Relaxed structures: TiSi

The amount of Mg in TiSi was varied, by putting it in place of one Ti atom in cells of 32, 16 and 8 atoms. In each cell the atoms and the lattice relaxed.

Mg substituting for Ti in TiSi (Pnma), 6.25% Mg, relaxed in LDA (VASP):
32
Lattice="-6.4741 0 -4.9597 6.4555 0 -4.9352 -0.0093 -7.1853 -4.9475" pbc="T T T"
Si 0.25 -6.287 -11.632
Si -2.976 -6.287 -10.657
Si 3.47 -6.287 -10.537
Ti -1.168 -4.482 -10.533
Ti -5.346 -6.287 -9.261
Ti 1.145 -6.287 -9.256
Ti 1.122 -2.692 -9.276
Si -3.555 -4.465 -9.203
Si 2.928 -4.474 -9.15
Ti 4.346 -6.287 -8.056
Si -0.261 -4.475 -8.142
Si 6.158 -4.495 -8.137
Ti -2.094 -2.706 -8.078
Ti 4.371 -2.683 -8.066
Si -0.307 -0.894 -8.15
Mg -2.141 -6.287 -8.014
Ti -4.405 -4.503 -6.788
Ti 2.084 -4.472 -6.779
Ti -4.381 -0.917 -6.791
Ti 2.06 -0.886 -6.776
Si 0.311 -6.287 -6.675
Si -6.192 -2.705 -6.712
Si 0.273 -2.684 -6.7
Si -2.952 -2.711 -5.7
Si 3.513 -2.678 -5.688
Ti -1.138 -4.497 -5.585
Ti -1.159 -0.907 -5.586
Ti 5.326 -0.892 -5.572
Ti 1.131 -2.697 -4.328
Si -3.546 -0.924 -4.256
Si 2.937 -0.915 -4.202
Si -0.252 -0.914 -3.194

Mg substituting for Ti in TiSi (Pnma), 12.5% Mg, relaxed in LDA (VASP):
16
Lattice="0.0304 3.5905 4.9621 0.0304 -3.5905 4.9621 6.5237 0 0.0399" pbc="T T T"
Si 6.287 -0.921 1.801
Mg 4.408 0.898 1.903
Ti 2.112 -0.902 3.141
Si 0.32 0.898 3.222
Si 3.578 -2.693 4.204
Si 3.553 0.898 4.313
Ti 5.404 -0.897 4.371
Ti 5.404 2.693 4.371
Ti 1.177 -2.693 5.566
Ti 1.199 0.898 5.586
Si 2.982 -0.894 5.696
Si 2.982 2.689 5.696
Si 6.318 -0.874 6.763
Ti 4.466 0.898 6.805
Ti 2.142 -0.894 8.103
Si 0.343 0.898 8.172

Mg substituting for Ti in TiSi (Pnma), 25% Mg, relaxed in LDA (VASP):
8
Lattice="0 3.5678 0 0.0734 0 4.9682 6.7317 0 0.0942" pbc="T T T"
Ti 1.227 0.892 0.603
Si 3.025 2.676 0.749
Mg 4.6 0.892 1.895
Si 6.543 2.676 1.87
Ti 2.168 2.676 3.158
Si 0.36 0.892 3.252
Si 3.697 0.892 4.277
Ti 5.601 2.676 4.444
